Computed properties of MnNiSi4 (P4/mmm)

MnNiSi4 was built from MnFeSi4 (P4/mmm) by replacing Fe by Os, then replacing Os by Ni.

Our DFT code relaxed the cell in r2SCAN, with our DFT code's soft PAW datasets, plane waves to 500 eV, Gaussian smearing of 0.1 eV. A copy was also relaxed with the hybrid HSE06 (our DFT code) and PBEsol (our DFT code).

Computing times, on virtual CPUs of a shared AMD EPYC server
Method | k-points | One run
r2SCAN (our DFT code) | 14×14×4 | 43 s on 1 CPU
r2SCAN (VASP) | 14×14×4 | not given
PBEsol (our DFT code) | 14×14×4 | 28 s on 1 CPU
TASK (VASP) | 14×14×4 | not given
r2SCAN+SOC (VASP) | 14×14×4 | not given
rSCAN (Quantum ESPRESSO) | 14×14×4 | not given
HSE06 (our DFT code) | 11×11×3 | 46 s on 2 CPUs
RPA@r2SCAN (VASP) | n/a | not given
One run is the wall time to compute the 6-atom cell from scratch, at fixed geometry with those k-points, plus any analysis of its bands, orbitals and charges, which differs between methods. The RPA's time for a cell covers about twenty starts of its program, on the primitive cell and several k-meshes, which count as one run.

The properties listed below are for a state with no moment on Mn or Ni. The formation energy's elemental references include antiferromagnetic fcc Mn. HSE06 tends to make a metal's bands too wide and its moments too large, so a GGA is often nearer to measurement. The density of states is a broadened average over interpolated bands, and can be 20% or more from the value at the Fermi level itself.

data_MnNiSi4
_symmetry_space_group_name_H-M 'P4/mmm'
_symmetry_Int_Tables_number 123
_cell_length_a 2.753
_cell_length_b 2.753
_cell_length_c 10.132
_cell_angle_alpha 90
_cell_angle_beta 90
_cell_angle_gamma 90
loop_
_atom_site_label
_atom_site_fract_x
_atom_site_fract_y
_atom_site_fract_z
Si1 0.5 0.5 0.1299
Si2 0.5 0.5 0.3625
Mn1 0 0 0
Ni1 0 0 0.5

At 0 K, r2SCAN finds no imaginary vibration at the zone centre. The RPA's numerical error is about 5 meV per atom in a crystal with a clear gap and 15 in one without, or at times three times that, so it doesn't resolve smaller differences. Its formation energies count from magnetic elements whose own energies can be 0.1 to 0.2 eV per atom off. In RPA@r2SCAN (VASP), at the r2SCAN geometry, this crystal's formation energy from the elements is −0.166 eV/atom.

Formation energy (eV/atom): r2SCAN gives −0.186, HSE06 gives −0.024, PBEsol gives −0.373
Volume per atom (Å³): r2SCAN gives 12.80, HSE06 gives 12.65, PBEsol gives 12.71
Bulk modulus (GPa): HSE06 gives 187, PBEsol gives 173
Density of states at E_F (states/eV per atom): r2SCAN gives 0.45, HSE06 gives 0.24, PBEsol gives 0.51
Shear modulus (GPa): PBEsol gives 89
Debye temperature from elasticity (K): PBEsol gives 603

It has no band gap in r2SCAN. It has none in HSE06 either.